Tetragonal CdFeTe2 from first principles

This crystal was derived from CdMnTe2 (P-4m2; itself made from CdTe by substitution) by replacing Mn by Fe.

Structure relaxed by PBE in the program VASP. Relaxed separately: the machine-learned potential MACE-MPA-0.

Computing times, on virtual CPUs of a shared server
Method | k-points | One run
PBE (VASP) | 7×7×7 | 3.9 min on 4 CPUs
MACE-MPA-0 | n/a | under 1 s on 1 CPU
One run is the wall time to compute the 8-atom cell from scratch, at fixed geometry with those k-points, plus any analysis of its bands, orbitals and charges, which differs between methods.

The density of states is a broadened average over interpolated bands, and can be 20% or more from the value at the Fermi level itself. The orbitals' densities at the program's own Fermi level add up to more than the PBE density of states. Two such values in three are over 10% too low, and some by half. Bulk CdFeTe2 was computed with one antiparallel order, which can lower its symmetry. At its relaxed geometry under PBE, the parallel order ends about 165 meV per magnetic atom higher, and no other order was tried.

Tetragonal, P-4m2 (No. 115), with a = 4.468 Å, c = 6.306 Å
Fe 1c (1/2, 1/2, 1/2)
Cd 1a (0, 0, 0)
Te 2g (0, 1/2, 0.284)

At 0 K, MACE-MPA-0 finds no imaginary vibration in a supercell of 64 atoms.

Method | Formation energy (eV/atom) | Volume per atom (Å³) | Bulk modulus (GPa) | Density of states within 0.4 eV of E_F (states/eV per atom)
PBE | −0.098 | 31.46 | n/a | 0.69
MACE-MPA-0 | −0.076 | 32.37 | 41 | n/a

It has no band gap in PBE, and the states at the Fermi level are mainly Fe d. Local-orbital PBE in the program CP2K has no result, as it didn't converge within the allowed steps.